V5CrC4 (Cm)

V5CrC4 was built from Cr3C2 (Cmcm) by replacing 83.3% of the Cr by V in an ordered pattern.

Structure relaxed by r2SCAN in the program VASP. Relaxed separately: the machine-learned potential PET-OMat-S.

Computing times, on virtual CPUs of a shared Intel Xeon server
Method | k-points | One run
r2SCAN (VASP) | 12×12×5 | 4.2 min on 16 CPUs
PET-OMat-S | n/a | under 1 s on 1 CPU
One run is the wall time to compute the 10-atom cell from scratch, at fixed geometry with those k-points, plus any analysis of its bands, orbitals and charges, which differs between methods.

The properties listed below are for a state with no moment on Cr. The formation energy's elemental references include diamond-cubic C. The density of states is a broadened average over interpolated bands, and can be 20% or more from the value at the Fermi level itself.

The crystal is monoclinic, Cm (No. 8), with a = 9.330 Å, b = 2.908 Å, c = 7.076 Å, β = 90.9°. Its sites are C 2a (0.002, 0, 0.002), 2a (0.001, 0, 0.500), 2a (0.739, 0, 0.739), 2a (0.260, 0, 0.255); V 2a (0.092, 0, 0.752), 2a (0.908, 0, 0.249), 2a (0.361, 0, 0.928), 2a (0.640, 0, 0.426), 2a (0.361, 0, 0.571); Cr 2a (0.638, 0, 0.077).

At 0 K, PET-OMat-S finds no imaginary vibration in a supercell of 80 atoms. Its r2SCAN energy of mixing from Cr3C2 and V3C2 in the Cmcm structure is +4 meV/atom.

Property | Method and value
Formation energy (eV/atom) | r2SCAN gives −0.517, PET-OMat-S gives −0.458
Volume per atom (Å³) | r2SCAN gives 9.60, PET-OMat-S gives 9.72
Bulk modulus (GPa) | PET-OMat-S gives 264
Density of states within 0.4 eV of E_F (states/eV per atom) | r2SCAN gives 0.55

It has no band gap in r2SCAN, and the states at the Fermi level are mainly V d and Cr d.